Relaxed structures: B2AsSb

In B2AsSb, one As atom in 8 was replaced by Si, Se or Sn. All runs used one cell of 32 atoms, in which the atoms and the lattice relaxed.

Si substituting for As in B2AsSb (P-4m2), 1 in 8, relaxed in PBE (VASP):
{"group": "I-42m", "cell": {"a": 10.068, "c": 10.124}, "sites": [["As", "2b", 0, 0, 0.5], ["As", "4c", 0, 0.5, 0], ["As", "8i", 0.2495, 0.2495, 0.0008], ["B", "8i", 0.1229, 0.1229, 0.1116], ["B", "8i", 0.1249, 0.1249, 0.6149], ["B", "16j", 0.1249, 0.3748, 0.3853], ["Sb", "16j", 0.0009, 0.249, 0.2488], ["Si", "2a", 0, 0, 0]]}

Se substituting for As in B2AsSb (P-4m2), 1 in 8, relaxed in PBE (VASP):
{"group": "I-42m", "cell": {"a": 10.128, "c": 10.111}, "sites": [["As", "2b", 0, 0, 0.5], ["As", "4c", 0, 0.5, 0], ["As", "8i", 0.2488, 0.2488, 0.4992], ["B", "8i", 0.1244, 0.1244, 0.6147], ["B", "8i", 0.1293, 0.1293, 0.1172], ["B", "16j", 0.1249, 0.3747, 0.3853], ["Sb", "16j", 0.0009, 0.2505, 0.7497], ["Se", "2a", 0, 0, 0]]}

Sn substituting for As in B2AsSb (P-4m2), 1 in 8, relaxed in PBE (VASP):
{"group": "I-42m", "cell": {"a": 10.155, "c": 10.169}, "sites": [["As", "2b", 0, 0, 0.5], ["As", "4c", 0, 0.5, 0], ["As", "8i", 0.2472, 0.2472, 0.5018], ["B", "8i", 0.1228, 0.1228, 0.6155], ["B", "8i", 0.1342, 0.1342, 0.1209], ["B", "16j", 0.124, 0.3754, 0.8865], ["Sb", "16j", 0.001, 0.2514, 0.2506], ["Sn", "2a", 0, 0, 0]]}
